Crystal record: Li2RbAgF6 (Fm-3m)

This crystal was built from Cs2RbAgF6 (Fm-3m) by replacing Cs by Li.

How was it computed?
Structure relaxed by r2SCAN in our DFT code. Relaxed separately: the hybrid HSE06 (our DFT code), the machine-learned potential PET-MAD-S 1.6 and MS1 (VASP).

Computing times, on virtual CPUs of a shared AMD EPYC server
Method | k-points | One run
r2SCAN (our DFT code) | 7×7×7 | 25 s on 1 CPU
r2SCAN (VASP) | 7×7×7 | not given
MS1 (VASP) | 7×7×7 | not given
r2SCAN+D4+SOC (our DFT code) | 7×7×7 | 49 s on 1 CPU
HSE06 (our DFT code) | 7×7×7 | 27 s on 8 CPUs
PET-MAD-S 1.6 | n/a | under 1 s on 1 CPU
One run is the wall time to compute the 10-atom cell from scratch, at fixed geometry with those k-points, plus any analysis of its bands, orbitals and charges, which differs between methods.

A machine-learned potential finds that this structure, once disturbed, distorts and gains at least 416 meV per atom. HSE06 tends to make a metal's bands too wide and its moments too large, so a GGA is often nearer to measurement. MS1 is a meta-GGA “made simple”, with one fitted parameter. The density of states is a broadened average over interpolated bands, and can be 20% or more from the value at the Fermi level itself. A review of the runs doubts the density of states, as the average over energy may be far from the value at the Fermi level itself, and can even change the other way.

What does the calculation predict?
Method | Formation energy (eV/atom) | Volume per atom (Å³) | Density of states at E_F (states/eV per atom) | Highest phonon at Γ (cm⁻¹)
r2SCAN | −1.810 | 19.32 | 0.94 | 486
HSE06 | −1.587 | 19.41 | 0.91 | 484
PET-MAD-S 1.6 | −1.826 | 19.32 | n/a | 502
MS1 | −1.633 | 19.64 | 0.96 | n/a

It has no band gap in r2SCAN, and the states at the Fermi level are mainly F p and Ag d. It has none in HSE06 either. LDA in the program GPAW disagrees on the volume per atom, giving 17.80 Å³.

What is known of its stability?
At 0 K, r2SCAN finds it unstable, with imaginary vibration at the zone centre (down to 205i cm⁻¹).

Where are the atoms?
The crystal is cubic (Fm-3m). Its primitive cell in extended XYZ format, in Å:
10
Lattice="0 4.5884 4.5884 4.5884 0 4.5884 4.5884 4.5884 0" pbc="T T T"
F 2.525 4.588 4.588
F 6.652 4.588 4.588
F 4.588 2.525 4.588
F 4.588 6.652 4.588
F 4.588 4.588 2.525
F 4.588 4.588 6.652
Rb 0 0 0
Ag 4.588 4.588 4.588
Li 2.294 2.294 2.294
Li 6.883 6.883 6.883